Relaxed structures: AgFeAs

The amount of Mn in AgFeAs was varied, by putting it in place of one Fe atom in cells of 24 and 12 atoms. In each cell the atoms and the lattice relaxed.

AgFeAs (P4/nmm), relaxed in PBEsol (VASP):
{"group": "P4/nmm", "origin": 2, "cell": {"a": 3.838, "c": 6.006}, "sites": [["Ag", "2c", 0.25, 0.25, 0.3525], ["As", "2c", 0.25, 0.25, 0.7832], ["Fe", "2a", 0.25, 0.75, 0]]}

Mn substituting for Fe in AgFeAs (P4/nmm), 12.5% Mn, spin-polarized, relaxed in PBEsol (VASP) (doubtful):
{"group": "I-4m2", "cell": {"a": 7.672, "c": 12.094}, "sites": [["Ag", "8i", 0, 0.2454, 0.6735], ["Ag", "8i", 0, 0.252, 0.1767], ["As", "8i", 0, 0.2508, 0.3919], ["As", "8i", 0, 0.255, 0.8868], ["Fe", "2b", 0, 0, 0.5], ["Fe", "4f", 0, 0.5, 0.5012], ["Fe", "8g", 0.2468, 0.2468, 0], ["Mn", "2a", 0, 0, 0]]}
